Computed properties of Ge2BiNbO6 (R3)

Ge2BiNbO6 was derived from Sn2BiNbO6 (R3; itself made from SnHfO3 by substitution) by replacing Sn by Ge.

VASP relaxed the cell in r2SCAN+rVV10, with PBE PAW potentials (O, Ge_d, Nb_sv, Bi_d), a 520 eV cutoff, Gaussian smearing of 0.02 eV. That geometry also served for the hybrid HSE06 (VASP) and mBJ (VASP). A copy was also relaxed with rev-vdW-DF2 (VASP).

Computing times, on virtual CPUs of a shared Intel Xeon server
Method | k-points | One run
r2SCAN+rVV10 (VASP) | 6×6×6 | 2 min on 8 CPUs
rev-vdW-DF2 (VASP) | 6×6×6 | 2.5 min on 4 CPUs
mBJ (VASP) | 6×6×6 | 15 min on 1 CPU
HLE17 (VASP) | 6×6×6 | 13 min on 1 CPU
B1WC (VASP) | 3×3×3 | 3.2 min on 12 CPUs
HSE06 (VASP) | 3×3×3 | 4.9 min on 12 CPUs
One run is the wall time to compute the 10-atom cell from scratch, at fixed geometry with those k-points, plus any analysis of its bands, orbitals and charges, which differs between methods. Semilocal runs correct the energies, forces and stresses of HSE06 (VASP) for a coarse k-mesh, and a single run's time leaves them out.

Spin-orbit coupling is left out of the properties listed below, though the crystal holds Bi. The HSE06 k-mesh is coarse, which can put its gap about 0.05 eV off.

Property | r2SCAN+rVV10 | HSE06 | rev-vdW-DF2 | mBJ
Band gap (eV) | 2.01 | 2.63 | 2.06 | 2.05
Formation energy (eV/atom) | −1.746 | n/a | −1.758 | n/a
Volume per atom (Å³) | 15.74 | n/a | 16.20 | n/a
Harmonic-mean electron mass (m_e) | 1.995 | 1.631 | 3.111 | 2.713
Harmonic-mean hole mass (m_e) | 0.77 | 0.70 | 0.85 | 0.82

In r2SCAN+rVV10 the gap is indirect; the valence edge is mainly O p, Ge s and Ge p; the conduction edge is mainly Nb d.

The crystal is trigonal (R3). Its primitive cell in POSCAR format:
Ge2BiNbO6
1.0
-2.703 -4.6817 0
-2.703 4.6817 0
2.703 1.5606 -6.2202
O Nb Ge Bi
6 1 2 1
Direct
0.5778 0.9783 0.8158
0.8376 0.5995 0.8158
0.8403 0.717 0.178
0.2163 0.238 0.8158
0.0548 0.3378 0.178
0.461 0.1233 0.178
0.6574 0.3287 0.9861
0.7792 0.8896 0.6688
0.2229 0.1115 0.3344
0.3528 0.6764 0.0291

Nb has 6 O at 1.99 to 2.02 Å; Ge has 3 O at 1.96 Å; Bi has 6 O at 2.32 to 2.40 Å.